Relaxed structures: Zr6Co7Al16

One point defect at a time was put into Zr6Co7Al16: Co vacancy (site 1 of 2); Zr-on-Co antisite (site 1 of 2). The perfect cell has 29 atoms. Its lattice was held, and the atoms relaxed.

A neutral Co vacancy (site 1 of 2) in Zr6Co7Al16 (Fm-3m), 29-atom cell, relaxed in PBEsol (VASP):
{"group": "Fm-3m", "cell": {"a": 11.936}, "sites": [["Al", "32f", 0.1188, 0.1188, 0.1188], ["Al", "32f", 0.165, 0.165, 0.335], ["Co", "24d", 0, 0.25, 0.25], ["Zr", "24e", 0, 0, 0.3089]]}

A neutral Zr-on-Co antisite (site 1 of 2) in Zr6Co7Al16 (Fm-3m), 29-atom cell, spin-polarized, relaxed in PBEsol (VASP):
{"group": "Fm-3m", "cell": {"a": 11.936}, "sites": [["Al", "32f", 0.1267, 0.1267, 0.1267], ["Al", "32f", 0.1624, 0.1624, 0.3376], ["Co", "24d", 0, 0.25, 0.25], ["Zr", "4a", 0, 0, 0], ["Zr", "24e", 0, 0, 0.3042]]}
